Relaxed structures: TaNbS4

In a sheet of TaNbS4, every Ta atom was replaced by V, Ru, W or Ir. Each began in the structure of TaNbS4, and the atoms and the in-plane lattice relaxed within its symmetry.

A sheet of TaNbS4, relaxed in PBE (VASP):
6
Lattice="5.7998 0 0 0 3.3391 0 0 0 16.156" pbc="T T F"
S 3.868 0 6.5
S 0.968 1.67 6.532
Ta 5.764 0 8.077
Nb 2.932 1.67 8.077
S 0.968 1.67 9.622
S 3.868 0 9.655

A sheet of VNbS4, spin-polarized, relaxed in PBE (VASP):
6
Lattice="5.6628 0 0 0 3.279 0 0 0 16.101" pbc="T T F"
S 3.829 0 6.501
S 0.892 1.64 6.547
V 5.658 0 8.051
Nb 2.833 1.64 8.051
S 3.829 0 9.6
S 0.892 1.64 9.554

A sheet of RuNbS4, relaxed in PBE (VASP):
6
Lattice="5.4757 0 0 0 3.3412 0 0 0 16.1266" pbc="T T F"
S 3.688 0 6.479
S 0.854 1.671 6.583
Ru 5.468 0 8.063
Nb 2.788 1.671 8.063
S 0.854 1.671 9.543
S 3.688 0 9.648

A sheet of IrNbS4, relaxed in PBE (VASP):
6
Lattice="5.4181 0 0 0 3.4547 0 0 0 16.1298" pbc="T T F"
S 3.639 0 6.531
S 0.823 1.727 6.537
Ir 0.102 0 8.065
Nb 2.713 1.727 8.065
S 3.639 0 9.599
S 0.823 1.727 9.593

A sheet of IrNbS4, held on the lattice of TaNbS4, relaxed in PBE (VASP):
6
Lattice="5.7999 0 0 0 3.3391 0 0 0 16.156" pbc="T T F"
S 3.914 0 6.561
S 0.907 1.67 6.571
Ir 0.047 0 8.077
Nb 2.878 1.67 8.077
S 3.914 0 9.594
S 0.907 1.67 9.584
